Relaxed structures: Mg3Pr

In Mg3Pr, a fraction x of the Mg atoms was replaced by Cd. Every composition used one cell of 4 atoms with 3 of these sites, and the atoms and the lattice relaxed.

Mg3Pr (Fm-3m), spin-polarized, not the ground state, relaxed in PBE (VASP):
{"group": "Fm-3m", "cell": {"a": 7.406}, "sites": [["Mg", "4b", 0, 0, 0.5], ["Mg", "8c", 0.25, 0.25, 0.25], ["Pr", "4a", 0, 0, 0]]}

MgCd2Pr (Fm-3m), spin-polarized, relaxed in PBE (VASP):
{"group": "Fm-3m", "cell": {"a": 7.384}, "sites": [["Cd", "8c", 0.25, 0.25, 0.25], ["Mg", "4b", 0, 0, 0.5], ["Pr", "4a", 0, 0, 0]]}

Cd3Pr (Fm-3m), spin-polarized, not the ground state, relaxed in PBE (VASP):
{"group": "Fm-3m", "cell": {"a": 7.362}, "sites": [["Cd", "4b", 0, 0, 0.5], ["Cd", "8c", 0.25, 0.25, 0.25], ["Pr", "4a", 0, 0, 0]]}
